Relaxed structures: NpCo2

One point defect at a time was put into NpCo2: Co vacancy; Np vacancy; Co-on-Np antisite. The perfect cell has 24 atoms. In each cell the atoms and the lattice relaxed.

A neutral Co vacancy in NpCo2 (Fd-3m), 24-atom cell, spin-polarized, relaxed in PBEsol:
{"group": "R-3m", "cell": {"a": 9.452, "c": 11.907}, "sites": [["Co", "9e", 0, 0.5, 0], ["Co", "18g", 0, 0.2517, 0.5], ["Co", "18h", 0.0821, 0.1642, 0.1758], ["Np", "6c", 0, 0, 0.3773], ["Np", "18h", 0.033, 0.5165, 0.6278]]}

A neutral Np vacancy in NpCo2 (Fd-3m), 24-atom cell, spin-polarized, relaxed in PBEsol (doubtful):
{"group": "P-43m", "cell": {"a": 6.783}, "sites": [["Co", "4e", 0.3764, 0.3764, 0.3764], ["Co", "12i", 0.126, 0.126, 0.3744], ["Np", "3c", 0, 0.5, 0.5], ["Np", "4e", 0.227, 0.227, 0.773]]}
